Relaxed structures: TiTaNbAl5

In TiTaNbAl5, every Nb atom was replaced by Co, Zr or Hf. Each began in the structure of TiTaNbAl5, and the atoms and the lattice relaxed within its symmetry.

TiTaNbAl5 (P4/mmm), relaxed in AM05 (VASP):
{"group": "P4/mmm", "cell": {"a": 3.936, "c": 8.244}, "sites": [["Al", "1a", 0, 0, 0], ["Al", "4i", 0, 0.5, 0.2487], ["Nb", "1d", 0.5, 0.5, 0.5], ["Ta", "1b", 0, 0, 0.5], ["Ti", "1c", 0.5, 0.5, 0]]}

TiTaNbAl5 (P4/mmm), relaxed in r2SCAN+rVV10 (our DFT code):
{"group": "P4/mmm", "cell": {"a": 3.941, "c": 8.264}, "sites": [["Al", "1a", 0, 0, 0], ["Al", "4i", 0, 0.5, 0.2481], ["Nb", "1d", 0.5, 0.5, 0.5], ["Ta", "1b", 0, 0, 0.5], ["Ti", "1c", 0.5, 0.5, 0]]}

TiTaNbAl5 (P4/mmm), relaxed in r2SCAN-L (VASP):
{"group": "P4/mmm", "cell": {"a": 3.942, "c": 8.255}, "sites": [["Al", "1a", 0, 0, 0], ["Al", "4i", 0, 0.5, 0.2475], ["Nb", "1d", 0.5, 0.5, 0.5], ["Ta", "1b", 0, 0, 0.5], ["Ti", "1c", 0.5, 0.5, 0]]}

TiTaNbAl5 (P4/mmm), relaxed in HSE06 (our DFT code):
{"group": "P4/mmm", "cell": {"a": 3.942, "c": 8.285}, "sites": [["Al", "1a", 0, 0, 0], ["Al", "4i", 0, 0.5, 0.2487], ["Nb", "1d", 0.5, 0.5, 0.5], ["Ta", "1b", 0, 0, 0.5], ["Ti", "1c", 0.5, 0.5, 0]]}

TiTaCoAl5 (P4/mmm), spin-polarized, not the ground state, unstable to distortion according to a learned potential, relaxed in r2SCAN (our DFT code):
{"group": "P4/mmm", "cell": {"a": 3.823, "c": 8.411}, "sites": [["Al", "1a", 0, 0, 0], ["Al", "4i", 0, 0.5, 0.2586], ["Co", "1d", 0.5, 0.5, 0.5], ["Ta", "1b", 0, 0, 0.5], ["Ti", "1c", 0.5, 0.5, 0]]}

TiTaCoAl5 (P4/mmm), spin-polarized, not the ground state, unstable to distortion according to a learned potential, relaxed in PBEsol (our DFT code):
{"group": "P4/mmm", "cell": {"a": 3.8, "c": 8.365}, "sites": [["Al", "1a", 0, 0, 0], ["Al", "4i", 0, 0.5, 0.2611], ["Co", "1d", 0.5, 0.5, 0.5], ["Ta", "1b", 0, 0, 0.5], ["Ti", "1c", 0.5, 0.5, 0]]}

TiTaCoAl5 (P4/mmm), spin-polarized, not the ground state, unstable to distortion according to a learned potential, relaxed in AM05 (VASP):
{"group": "P4/mmm", "cell": {"a": 3.798, "c": 8.353}, "sites": [["Al", "1a", 0, 0, 0], ["Al", "4i", 0, 0.5, 0.2607], ["Co", "1d", 0.5, 0.5, 0.5], ["Ta", "1b", 0, 0, 0.5], ["Ti", "1c", 0.5, 0.5, 0]]}

TiTaCoAl5 (P4/mmm), spin-polarized, not the ground state, unstable to distortion according to a learned potential, relaxed in r2SCAN+rVV10 (our DFT code):
{"group": "P4/mmm", "cell": {"a": 3.815, "c": 8.399}, "sites": [["Al", "1a", 0, 0, 0], ["Al", "4i", 0, 0.5, 0.2585], ["Co", "1d", 0.5, 0.5, 0.5], ["Ta", "1b", 0, 0, 0.5], ["Ti", "1c", 0.5, 0.5, 0]]}

TiTaCoAl5 (P4/mmm), spin-polarized, not the ground state, unstable to distortion according to a learned potential, relaxed in HSE06 (our DFT code):
{"group": "P4/mmm", "cell": {"a": 3.823, "c": 8.501}, "sites": [["Al", "1a", 0, 0, 0], ["Al", "4i", 0, 0.5, 0.2577], ["Co", "1d", 0.5, 0.5, 0.5], ["Ta", "1b", 0, 0, 0.5], ["Ti", "1c", 0.5, 0.5, 0]]}

TiTaZrAl5 (P4/mmm), relaxed in AM05 (VASP):
{"group": "P4/mmm", "cell": {"a": 3.974, "c": 8.367}, "sites": [["Al", "1a", 0, 0, 0], ["Al", "4i", 0, 0.5, 0.2457], ["Ta", "1b", 0, 0, 0.5], ["Ti", "1c", 0.5, 0.5, 0], ["Zr", "1d", 0.5, 0.5, 0.5]]}

TiTaZrAl5 (P4/mmm), relaxed in r2SCAN+rVV10 (our DFT code):
{"group": "P4/mmm", "cell": {"a": 3.984, "c": 8.391}, "sites": [["Al", "1a", 0, 0, 0], ["Al", "4i", 0, 0.5, 0.2449], ["Ta", "1b", 0, 0, 0.5], ["Ti", "1c", 0.5, 0.5, 0], ["Zr", "1d", 0.5, 0.5, 0.5]]}

TiTaZrAl5 (P4/mmm), relaxed in r2SCAN-L (VASP):
{"group": "P4/mmm", "cell": {"a": 3.987, "c": 8.374}, "sites": [["Al", "1a", 0, 0, 0], ["Al", "4i", 0, 0.5, 0.2445], ["Ta", "1b", 0, 0, 0.5], ["Ti", "1c", 0.5, 0.5, 0], ["Zr", "1d", 0.5, 0.5, 0.5]]}

TiTaZrAl5 (P4/mmm), relaxed in HSE06 (our DFT code):
{"group": "P4/mmm", "cell": {"a": 3.991, "c": 8.399}, "sites": [["Al", "1a", 0, 0, 0], ["Al", "4i", 0, 0.5, 0.2457], ["Ta", "1b", 0, 0, 0.5], ["Ti", "1c", 0.5, 0.5, 0], ["Zr", "1d", 0.5, 0.5, 0.5]]}

TiTaHfAl5 (P4/mmm), relaxed in PBEsol (our DFT code):
{"group": "P4/mmm", "cell": {"a": 3.964, "c": 8.369}, "sites": [["Al", "1a", 0, 0, 0], ["Al", "4i", 0, 0.5, 0.247], ["Hf", "1d", 0.5, 0.5, 0.5], ["Ta", "1b", 0, 0, 0.5], ["Ti", "1c", 0.5, 0.5, 0]]}

TiTaHfAl5 (P4/mmm), relaxed in AM05 (VASP):
{"group": "P4/mmm", "cell": {"a": 3.961, "c": 8.368}, "sites": [["Al", "1a", 0, 0, 0], ["Al", "4i", 0, 0.5, 0.2469], ["Hf", "1d", 0.5, 0.5, 0.5], ["Ta", "1b", 0, 0, 0.5], ["Ti", "1c", 0.5, 0.5, 0]]}

TiTaHfAl5 (P4/mmm), relaxed in r2SCAN+rVV10 (our DFT code):
{"group": "P4/mmm", "cell": {"a": 3.97, "c": 8.379}, "sites": [["Al", "1a", 0, 0, 0], ["Al", "4i", 0, 0.5, 0.2463], ["Hf", "1d", 0.5, 0.5, 0.5], ["Ta", "1b", 0, 0, 0.5], ["Ti", "1c", 0.5, 0.5, 0]]}

TiTaHfAl5 (P4/mmm), relaxed in r2SCAN-L (VASP):
{"group": "P4/mmm", "cell": {"a": 3.974, "c": 8.367}, "sites": [["Al", "1a", 0, 0, 0], ["Al", "4i", 0, 0.5, 0.2458], ["Hf", "1d", 0.5, 0.5, 0.5], ["Ta", "1b", 0, 0, 0.5], ["Ti", "1c", 0.5, 0.5, 0]]}

TiTaHfAl5 (P4/mmm), relaxed in HSE06 (our DFT code):
{"group": "P4/mmm", "cell": {"a": 3.983, "c": 8.394}, "sites": [["Al", "1a", 0, 0, 0], ["Al", "4i", 0, 0.5, 0.2466], ["Hf", "1d", 0.5, 0.5, 0.5], ["Ta", "1b", 0, 0, 0.5], ["Ti", "1c", 0.5, 0.5, 0]]}

TiTaCoAl5 (P4/mmm), held on the lattice of TiTaNbAl5, spin-polarized, relaxed in r2SCAN (our DFT code):
{"group": "P4/mmm", "cell": {"a": 3.948, "c": 8.277}, "sites": [["Al", "1a", 0, 0, 0], ["Al", "4i", 0, 0.5, 0.2601], ["Co", "1d", 0.5, 0.5, 0.5], ["Ta", "1b", 0, 0, 0.5], ["Ti", "1c", 0.5, 0.5, 0]]}

TiTaCoAl5 (P4/mmm), held on the lattice of TiTaNbAl5, spin-polarized, relaxed in PBEsol (our DFT code):
{"group": "P4/mmm", "cell": {"a": 3.934, "c": 8.251}, "sites": [["Al", "1a", 0, 0, 0], ["Al", "4i", 0, 0.5, 0.2643], ["Co", "1d", 0.5, 0.5, 0.5], ["Ta", "1b", 0, 0, 0.5], ["Ti", "1c", 0.5, 0.5, 0]]}

TiTaCoAl5 (P4/mmm), held on the lattice of TiTaNbAl5, spin-polarized, relaxed in AM05 (VASP):
{"group": "P4/mmm", "cell": {"a": 3.935, "c": 8.245}, "sites": [["Al", "1a", 0, 0, 0], ["Al", "4i", 0, 0.5, 0.2641], ["Co", "1d", 0.5, 0.5, 0.5], ["Ta", "1b", 0, 0, 0.5], ["Ti", "1c", 0.5, 0.5, 0]]}

TiTaCoAl5 (P4/mmm), held on the lattice of TiTaNbAl5, spin-polarized, relaxed in r2SCAN+rVV10 (our DFT code):
{"group": "P4/mmm", "cell": {"a": 3.941, "c": 8.263}, "sites": [["Al", "1a", 0, 0, 0], ["Al", "4i", 0, 0.5, 0.26], ["Co", "1d", 0.5, 0.5, 0.5], ["Ta", "1b", 0, 0, 0.5], ["Ti", "1c", 0.5, 0.5, 0]]}

TiTaCoAl5 (P4/mmm), held on the lattice of TiTaNbAl5, spin-polarized, relaxed in HSE06 (our DFT code):
{"group": "P4/mmm", "cell": {"a": 3.942, "c": 8.286}, "sites": [["Al", "1a", 0, 0, 0], ["Al", "4i", 0, 0.5, 0.2579], ["Co", "1d", 0.5, 0.5, 0.5], ["Ta", "1b", 0, 0, 0.5], ["Ti", "1c", 0.5, 0.5, 0]]}
